Relaxed structures: PdTe2

Films of PdTe2 with (10-10) faces were cut to different thicknesses. Each has the bulk's composition, and bare surfaces. The in-plane lattice was held at the bulk's, and all atoms relaxed.

PdTe2 (P-3m1), relaxed in PBE:
{"group": "P-3m1", "cell": {"a": 4.098, "c": 5.228}, "sites": [["Pd", "1a", 0, 0, 0], ["Te", "2d", "1/3", "2/3", 0.2623]]}

The (10-10) surface of PdTe2 (P-3m1), 7.1 Å film, relaxed in PBE:
6
Lattice="4.0982 0 0 0 5.2282 0 0 0 18.9116" pbc="T T F"
Te 0 1.445 6.695
Pd 2.049 0.032 7.682
Te 0 3.76 8.499
Te 2.049 1.468 10.412
Pd 0 5.196 11.23
Te 2.049 3.783 12.217

The (10-10) surface of PdTe2 (P-3m1), 10.6 Å film, relaxed in PBE:
9
Lattice="4.0982 0 0 0 5.2282 0 0 0 22.4585" pbc="T T F"
Te 0 1.53 6.591
Pd 2.049 0.134 7.627
Te 0 3.834 8.41
Te 2.049 1.419 10.263
Pd 0 0 11.229
Te 2.049 3.809 12.196
Te 0 1.394 14.049
Pd 2.049 5.094 14.831
Te 0 3.698 15.867

The (10-10) surface of PdTe2 (P-3m1), 14.2 Å film, relaxed in PBE:
12
Lattice="4.0982 0 0 0 5.2282 0 0 0 26.0054" pbc="T T F"
Te 0 1.651 6.551
Pd 2.049 0.248 7.573
Te 0 3.966 8.402
Te 2.049 1.509 10.177
Pd 0 0.09 11.188
Te 2.049 3.861 12.151
Te 0 1.367 13.854
Pd 2.049 5.138 14.818
Te 0 3.719 15.828
Te 2.049 1.262 17.603
Pd 0 4.98 18.432
Te 2.049 3.577 19.455

The (10-10) surface of PdTe2 (P-3m1), 17.7 Å film, relaxed in PBE:
15
Lattice="4.0982 0 0 0 5.2282 0 0 0 29.5524" pbc="T T F"
Te 0 1.875 6.514
Pd 2.049 0.465 7.526
Te 0 4.178 8.361
Te 2.049 1.649 10.136
Pd 0 0.231 11.151
Te 2.049 4.009 12.152
Te 0 1.459 13.765
Pd 2.049 0 14.776
Te 0 3.77 15.787
Te 2.049 1.219 17.4
Pd 0 4.997 18.402
Te 2.049 3.579 19.417
Te 0 1.05 21.191
Pd 2.049 4.763 22.026
Te 0 3.353 23.038
